Crystal record: MgHf3Ti2Ni6 (Immm)

MgHf3Ti2Ni6 was built from MgTi5Ni6 (Immm) by replacing 60% of the Ti by Hf in an ordered pattern.

How was it computed?
The geometry is from r2SCAN (VASP, 450 eV cutoff) under symmetry constraints. Single-point runs followed with TM (VASP). Values from PBEsol (VASP) and the machine-learned potential MACE-MPA-0 follow a separate relaxation.

Computing times, on virtual CPUs of a shared Intel Xeon server
Method | k-points | One run
r2SCAN (VASP) | 8×8×8 | not given
r2SCAN (GPAW) | 8×8×8 | 51 min on 8 CPUs
PBEsol (VASP) | 8×8×8 | not given
TM (VASP) | 8×8×8 | not given
MACE-MPA-0 | n/a | under 1 s on 1 CPU
One run is the wall time to compute the 12-atom cell from scratch, at fixed geometry with those k-points, plus any analysis of its bands, orbitals and charges, which differs between methods.

The properties listed below are for a state with no moment on Ni. TM is Tao and Mo's meta-GGA, which comes from an expansion of the density matrix. The density of states is a broadened average over interpolated bands, and can be 20% or more from the value at the Fermi level itself.

Where are the atoms?
The crystal is orthorhombic (Immm). Its primitive cell in POSCAR format:
MgHf3Ti2Ni6
1.0
-4.344 0 0
0 6.2239 0
2.172 -3.112 -6.5389
Mg Hf Ti Ni
1 3 2 6
Direct
0 0 0
0 0.5 0
0.3441 0.8441 0.6882
0.6559 0.1559 0.3118
0.6703 0.6703 0.3406
0.3297 0.3297 0.6594
0.5 0.7152 0
0.5 0.2848 0
0.8181 0.0894 0.6361
0.1819 0.9106 0.3639
0.8181 0.5467 0.6361
0.1819 0.4533 0.3639

What does the calculation predict?
Method | Formation energy (eV/atom) | Volume per atom (Å³) | Bulk modulus (GPa) | Density of states within 0.4 eV of E_F (states/eV per atom)
r2SCAN | −0.390 | 14.73 | n/a | 0.78
PBEsol | −0.401 | 14.51 | n/a | 0.89
MACE-MPA-0 | −0.401 | 15.16 | 124 | n/a
TM | n/a | n/a | n/a | 0.87

It has no band gap in r2SCAN.

What is known of its stability?
At 0 K, MACE-MPA-0 finds a vibration that is very soft or unstable. Its r2SCAN energy of mixing from MgTi5Ni6 and MgHf5Ni6 in the Immm structure is −4 meV/atom.